Orthorhombic PrNi2Cu4Tl6 from first principles

The starting structure is that of ErMn4Fe2Sn6 (Cmm2), with Er replaced by Pr, Fe replaced by Ni, Sn replaced by Tl, and Mn replaced by Cu.

VASP relaxed the atoms and the lattice in PBE, with PBE PAW potentials (Ni_pv, Cu, Pr_3, Tl_d), a 520 eV cutoff, Gaussian smearing of 0.1 eV and 6×6×3 k-points along the computed cell's own vectors. The spins are collinear and spin–orbit coupling is left out, so no moment has an orbital part. An atom's moment is the part within a sphere round it, so the atoms' moments needn't add up to the cell's.

Computing times, on virtual CPUs of a shared server
Method | k-points | Work | Runs | Total CPU time
PBE (VASP) | 6×6×3 | 1 cell of 13 atoms, relaxed | 7 | 10 h
A total includes any relaxation, mostly from another method's geometry, and further runs for band edges, spin states, other properties or references, whose cells and meshes can differ.

The 4f electrons of Pr are frozen in the core, as in Pr³⁺, so no computed moment includes theirs. By Hund's rules the free ion has 3.2 μB, from spin and orbit together, and a crystal's field can lower that. The PBE formation energy is against the pure elements, each relaxed by the same method, and has no fitted corrections. In a test on known compounds, such values lay typically 0.05 eV per atom from measured enthalpies, and over 0.18 in one case of ten.

The crystal is orthorhombic (Cmm2). Its 13-atom cell in POSCAR format:
PrNi2Cu4Tl6
1.0
2.8008 -4.8221 0
2.8008 4.8221 0
0 0 9.3355
Ni Cu Pr Tl
2 4 1 6
Direct
0.5 0 0.245
0 0.5 0.245
0 0 0.2464
0.5 0 0.7584
0 0.5 0.7584
0 0 0.7578
0.5 0.5 0.9959
0.1681 0.8319 0.0081
0.8319 0.1681 0.0081
0.1702 0.8298 0.4954
0.8298 0.1702 0.4954
0.5 0.5 0.3329
0.5 0.5 0.6531

Spin moments in μB, without the 4f electrons of Pr, in the same order of atoms:
PBE: 0.00 0.00 0.00 0.00 0.00 0.00 0.00 0.00 0.00 0.00 0.00 0.00 0.00

Property | Method and value
Net spin moment of the 13-atom cell, without the 4f electrons of Pr | PBE gives 0.00 μB
Formation energy | PBE gives 0.112 eV/atom
Volume | PBE gives 19.40 Å³ per atom

In PBE the state given has no atom with a moment of 0.1 μB or more, and no gap or one of under 0.1 eV. Its spins started with sizes of 1.5 μB on Ni. The crystal was first relaxed from a start with parallel spins, and two other patterns of signs were then tried at that geometry. Both ended with much the same moments as the first. An order that wasn't tried may lie lower. The relaxation kept the symmetry of the atoms and their starting spins. Any distortions of under 0.02 Å were then averaged out.

As the formation energy is positive, the crystal is unstable against its elements in this method.